Relaxed structures: Cu5Al2Si

Films of Cu5Al2Si with (100) faces were cut to different thicknesses. Each has the bulk's composition, and bare surfaces. Indices refer to the conventional cell of the ordered crystal (I4/mmm). The in-plane lattice was held at the bulk's, and all atoms relaxed.

Cu5Al2Si (I4/mmm), relaxed in PBEsol:
{"group": "I4/mmm", "cell": {"a": 3.77, "c": 13.849}, "sites": [["Al", "4e", 0, 0, 0.2481], ["Cu", "2a", 0, 0, 0], ["Cu", "8g", 0, 0.5, 0.1222], ["Si", "2b", 0, 0, 0.5]]}

Cu5Al2Si (I4/mmm), relaxed in r2SCAN+D4:
{"group": "I4/mmm", "cell": {"a": 3.758, "c": 13.824}, "sites": [["Al", "4e", 0, 0, 0.2481], ["Cu", "2a", 0, 0, 0], ["Cu", "8g", 0, 0.5, 0.1224], ["Si", "2b", 0, 0, 0.5]]}

The (100) surface of Cu5Al2Si (I4/mmm), 3.8 Å film, relaxed in r2SCAN:
16
Lattice="13.885 0 0 0 3.7757 0 0 0 14.8773" pbc="T T F"
Al 3.505 1.888 6.385
Al 10.38 1.888 6.385
Cu 5.142 0 6.546
Cu 8.743 0 6.546
Cu 6.942 1.888 6.505
Cu 1.697 0 6.6
Cu 12.188 0 6.6
Si 0 1.888 6.772
Si 6.942 0 8.105
Cu 1.8 1.888 8.331
Cu 5.245 1.888 8.277
Cu 8.64 1.888 8.277
Cu 12.085 1.888 8.331
Cu 0 0 8.373
Al 3.438 0 8.492
Al 10.447 0 8.492

The (100) surface of Cu5Al2Si (I4/mmm), 3.8 Å film, relaxed in PBEsol:
16
Lattice="13.8516 0 0 0 3.7698 0 0 0 14.8773" pbc="T T F"
Al 3.495 1.885 6.366
Al 10.356 1.885 6.366
Cu 6.926 1.885 6.533
Cu 1.713 0 6.592
Cu 5.14 0 6.562
Cu 8.712 0 6.562
Cu 12.138 0 6.592
Si 0 1.885 6.739
Si 6.926 0 8.138
Cu 0 0 8.345
Cu 1.786 1.885 8.315
Cu 5.212 1.885 8.285
Cu 8.639 1.885 8.285
Cu 12.065 1.885 8.315
Al 3.431 0 8.512
Al 10.421 0 8.512

The (100) surface of Cu5Al2Si (I4/mmm), 3.8 Å film, relaxed in r2SCAN+D4:
16
Lattice="13.8206 0 0 0 3.7589 0 0 0 14.8773" pbc="T T F"
Al 3.484 1.879 6.379
Al 10.336 1.879 6.379
Cu 5.12 0 6.537
Cu 8.701 0 6.537
Cu 6.91 1.879 6.492
Cu 1.686 0 6.596
Cu 12.135 0 6.596
Si 0 1.879 6.766
Si 6.91 0 8.111
Cu 1.791 1.879 8.34
Cu 5.224 1.879 8.281
Cu 8.596 1.879 8.281
Cu 12.03 1.879 8.34
Cu 0 0 8.385
Al 3.426 0 8.499
Al 10.395 0 8.499

The (100) surface of Cu5Al2Si (I4/mmm), 5.6 Å film, relaxed in r2SCAN:
24
Lattice="13.885 0 0 0 3.7757 0 0 0 16.7545" pbc="T T F"
Al 3.237 1.888 6.322
Al 10.648 1.888 6.322
Cu 1.461 0 6.358
Cu 12.424 0 6.358
Si 0 1.888 6.407
Cu 5.083 0 6.782
Cu 8.802 0 6.782
Cu 6.942 1.888 6.972
Cu 0 0 8.377
Al 3.094 0 8.377
Si 6.942 0 8.377
Al 10.791 0 8.377
Cu 1.525 1.888 8.377
Cu 4.791 1.888 8.377
Cu 9.094 1.888 8.377
Cu 12.36 1.888 8.377
Cu 6.942 1.888 9.783
Cu 5.083 0 9.973
Cu 8.802 0 9.973
Si 0 1.888 10.348
Cu 1.461 0 10.396
Cu 12.424 0 10.396
Al 3.237 1.888 10.432
Al 10.648 1.888 10.432

The (100) surface of Cu5Al2Si (I4/mmm), 5.6 Å film, relaxed in PBEsol:
24
Lattice="13.8516 0 0 0 3.7698 0 0 0 16.7545" pbc="T T F"
Al 3.277 1.885 6.306
Al 10.575 1.885 6.306
Cu 1.49 0 6.383
Cu 12.362 0 6.383
Si 0 1.885 6.447
Cu 5.104 0 6.762
Cu 8.747 0 6.762
Cu 6.926 1.885 6.95
Cu 0 0 8.377
Al 3.132 0 8.377
Si 6.926 0 8.377
Al 10.72 0 8.377
Cu 1.563 1.885 8.377
Cu 4.809 1.885 8.377
Cu 9.043 1.885 8.377
Cu 12.289 1.885 8.377
Cu 6.926 1.885 9.805
Cu 5.104 0 9.993
Cu 8.747 0 9.993
Si 0 1.885 10.308
Cu 1.49 0 10.371
Cu 12.362 0 10.371
Al 3.277 1.885 10.449
Al 10.575 1.885 10.449

The (100) surface of Cu5Al2Si (I4/mmm), 5.6 Å film, relaxed in r2SCAN+D4:
24
Lattice="13.8206 0 0 0 3.7589 0 0 0 16.7545" pbc="T T F"
Al 3.249 1.879 6.318
Al 10.572 1.879 6.318
Cu 1.472 0 6.367
Cu 12.349 0 6.367
Si 0 1.879 6.429
Cu 5.076 0 6.761
Cu 8.744 0 6.761
Cu 6.91 1.879 6.95
Cu 0 0 8.377
Al 3.107 0 8.377
Si 6.91 0 8.377
Al 10.713 0 8.377
Cu 1.542 1.879 8.377
Cu 4.791 1.879 8.377
Cu 9.029 1.879 8.377
Cu 12.279 1.879 8.377
Cu 6.91 1.879 9.805
Cu 5.076 0 9.994
Cu 8.744 0 9.994
Si 0 1.879 10.326
Cu 1.472 0 10.387
Cu 12.349 0 10.387
Al 3.249 1.879 10.437
Al 10.572 1.879 10.437

The (100) surface of Cu5Al2Si (I4/mmm), 7.5 Å film, relaxed in r2SCAN (doubtful: the cells may differ in a second way, such as a distortion that only some of them made, so their differences needn't come from the stated change):
32
Lattice="13.885 0 0 0 3.7757 0 0 0 18.6318" pbc="T T F"
Al 3.015 1.888 6.379
Al 10.87 1.888 6.379
Cu 4.951 0 6.501
Cu 8.934 0 6.501
Cu 6.942 1.888 6.573
Si 0 1.888 6.726
Cu 1.325 0 6.768
Cu 12.56 0 6.768
Si 6.942 0 7.939
Cu 4.947 1.888 8.084
Cu 8.938 1.888 8.084
Al 3.248 0 8.364
Al 10.637 0 8.364
Cu 1.575 1.888 8.72
Cu 12.31 1.888 8.72
Cu 0 0 9.051
Cu 6.942 1.888 9.581
Cu 5.367 0 9.912
Cu 8.518 0 9.912
Al 3.695 1.888 10.268
Al 10.19 1.888 10.268
Cu 1.996 0 10.547
Cu 11.889 0 10.547
Si 0 1.888 10.693
Si 6.942 0 11.906
Cu 5.617 1.888 11.864
Cu 8.268 1.888 11.864
Cu 0 0 12.059
Cu 1.991 1.888 12.131
Cu 11.894 1.888 12.131
Al 3.927 0 12.253
Al 9.958 0 12.253

The (100) surface of Cu5Al2Si (I4/mmm), 7.5 Å film, relaxed in PBEsol (doubtful: the cells may differ in a second way, such as a distortion that only some of them made, so their differences needn't come from the stated change):
32
Lattice="13.8516 0 0 0 3.7698 0 0 0 18.6318" pbc="T T F"
Al 3.062 1.885 6.345
Al 10.79 1.885 6.345
Cu 4.982 0 6.514
Cu 8.87 0 6.514
Cu 6.926 1.885 6.594
Si 0 1.885 6.721
Cu 1.344 0 6.754
Cu 12.507 0 6.754
Si 6.926 0 7.991
Cu 4.947 1.885 8.115
Cu 8.905 1.885 8.115
Al 3.259 0 8.354
Al 10.592 0 8.354
Cu 1.585 1.885 8.679
Cu 12.267 1.885 8.679
Cu 0 0 9.005
Cu 6.926 1.885 9.627
Cu 5.341 0 9.953
Cu 8.511 0 9.953
Al 3.667 1.885 10.278
Al 10.185 1.885 10.278
Cu 1.979 0 10.517
Cu 11.873 0 10.517
Si 0 1.885 10.641
Si 6.926 0 11.911
Cu 5.582 1.885 11.877
Cu 8.27 1.885 11.877
Cu 0 0 12.038
Cu 1.944 1.885 12.118
Cu 11.907 1.885 12.118
Al 3.864 0 12.287
Al 9.988 0 12.287

The (100) surface of Cu5Al2Si (I4/mmm), 7.5 Å film, relaxed in r2SCAN+D4 (doubtful: the cells may differ in a second way, such as a distortion that only some of them made, so their differences needn't come from the stated change):
32
Lattice="13.8206 0 0 0 3.7589 0 0 0 18.6318" pbc="T T F"
Al 3.025 1.879 6.373
Al 10.795 1.879 6.373
Cu 4.939 0 6.501
Cu 8.881 0 6.501
Cu 6.91 1.879 6.574
Si 0 1.879 6.727
Cu 1.333 0 6.756
Cu 12.488 0 6.756
Si 6.91 0 7.961
Cu 4.935 1.879 8.101
Cu 8.886 1.879 8.101
Al 3.241 0 8.363
Al 10.58 0 8.363
Cu 1.575 1.879 8.704
Cu 12.246 1.879 8.704
Cu 0 0 9.021
Cu 6.91 1.879 9.611
Cu 5.336 0 9.928
Cu 8.485 0 9.928
Al 3.669 1.879 10.269
Al 10.151 1.879 10.269
Cu 1.975 0 10.531
Cu 11.845 0 10.531
Si 0 1.879 10.671
Si 6.91 0 11.905
Cu 5.578 1.879 11.876
Cu 8.243 1.879 11.876
Cu 0 0 12.058
Cu 1.971 1.879 12.131
Cu 11.85 1.879 12.131
Al 3.885 0 12.259
Al 9.936 0 12.259

The (100) surface of Cu5Al2Si (I4/mmm), 9.4 Å film, relaxed in r2SCAN:
40
Lattice="13.885 0 0 0 3.7757 0 0 0 20.5091" pbc="T T F"
Al 3.47 1.888 6.314
Al 10.415 1.888 6.314
Cu 1.564 0 6.501
Cu 12.321 0 6.501
Si 0 1.888 6.503
Cu 5.192 0 6.701
Cu 8.693 0 6.701
Cu 6.942 1.888 6.791
Al 3.336 0 8.323
Al 10.549 0 8.323
Cu 0 0 8.447
Si 6.942 0 8.368
Cu 1.663 1.888 8.362
Cu 5.107 1.888 8.441
Cu 8.777 1.888 8.441
Cu 12.222 1.888 8.362
Cu 1.697 0 10.255
Cu 5.228 0 10.255
Cu 8.657 0 10.255
Cu 12.188 0 10.255
Si 0 1.888 10.255
Al 3.415 1.888 10.255
Cu 6.942 1.888 10.255
Al 10.47 1.888 10.255
Cu 0 0 12.062
Si 6.942 0 12.141
Cu 1.663 1.888 12.147
Cu 5.107 1.888 12.069
Cu 8.777 1.888 12.069
Cu 12.222 1.888 12.147
Al 3.336 0 12.187
Al 10.549 0 12.187
Cu 6.942 1.888 13.718
Cu 5.192 0 13.808
Cu 8.693 0 13.808
Cu 1.564 0 14.008
Cu 12.321 0 14.008
Si 0 1.888 14.006
Al 3.47 1.888 14.195
Al 10.415 1.888 14.195

The (100) surface of Cu5Al2Si (I4/mmm), 9.4 Å film, relaxed in PBEsol:
40
Lattice="13.8516 0 0 0 3.7698 0 0 0 20.5091" pbc="T T F"
Al 3.474 1.885 6.287
Al 10.378 1.885 6.287
Cu 1.568 0 6.517
Cu 12.283 0 6.517
Si 0 1.885 6.515
Cu 5.199 0 6.699
Cu 8.652 0 6.699
Cu 6.926 1.885 6.783
Al 3.344 0 8.318
Al 10.508 0 8.318
Si 6.926 0 8.386
Cu 1.669 1.885 8.363
Cu 5.102 1.885 8.444
Cu 8.749 1.885 8.444
Cu 12.183 1.885 8.363
Cu 0 0 8.456
Cu 1.699 0 10.255
Cu 5.216 0 10.255
Cu 8.635 0 10.255
Cu 12.153 0 10.255
Si 0 1.885 10.255
Al 3.411 1.885 10.255
Cu 6.926 1.885 10.255
Al 10.441 1.885 10.255
Cu 0 0 12.053
Si 6.926 0 12.123
Cu 1.669 1.885 12.146
Cu 5.102 1.885 12.065
Cu 8.749 1.885 12.065
Cu 12.183 1.885 12.146
Al 3.344 0 12.191
Al 10.508 0 12.191
Cu 6.926 1.885 13.726
Cu 5.199 0 13.81
Cu 8.652 0 13.81
Cu 1.568 0 13.992
Cu 12.283 0 13.992
Si 0 1.885 13.995
Al 3.474 1.885 14.222
Al 10.378 1.885 14.222

The (100) surface of Cu5Al2Si (I4/mmm), 9.4 Å film, relaxed in r2SCAN+D4:
40
Lattice="13.8206 0 0 0 3.7589 0 0 0 20.5091" pbc="T T F"
Al 3.46 1.879 6.315
Al 10.361 1.879 6.315
Cu 1.566 0 6.508
Cu 12.255 0 6.508
Si 0 1.879 6.517
Cu 5.176 0 6.695
Cu 8.645 0 6.695
Cu 6.91 1.879 6.781
Al 3.33 0 8.327
Al 10.491 0 8.327
Cu 0 0 8.45
Si 6.91 0 8.378
Cu 1.661 1.879 8.372
Cu 5.09 1.879 8.444
Cu 8.73 1.879 8.444
Cu 12.16 1.879 8.372
Cu 1.691 0 10.255
Cu 5.201 0 10.255
Cu 8.62 0 10.255
Cu 12.13 0 10.255
Si 0 1.879 10.255
Al 3.404 1.879 10.255
Cu 6.91 1.879 10.255
Al 10.417 1.879 10.255
Cu 0 0 12.059
Si 6.91 0 12.131
Cu 1.661 1.879 12.137
Cu 5.09 1.879 12.065
Cu 8.73 1.879 12.065
Cu 12.16 1.879 12.137
Al 3.33 0 12.182
Al 10.491 0 12.182
Cu 6.91 1.879 13.728
Cu 5.176 0 13.814
Cu 8.645 0 13.814
Cu 1.566 0 14.001
Cu 12.255 0 14.001
Si 0 1.879 13.992
Al 3.46 1.879 14.194
Al 10.361 1.879 14.194
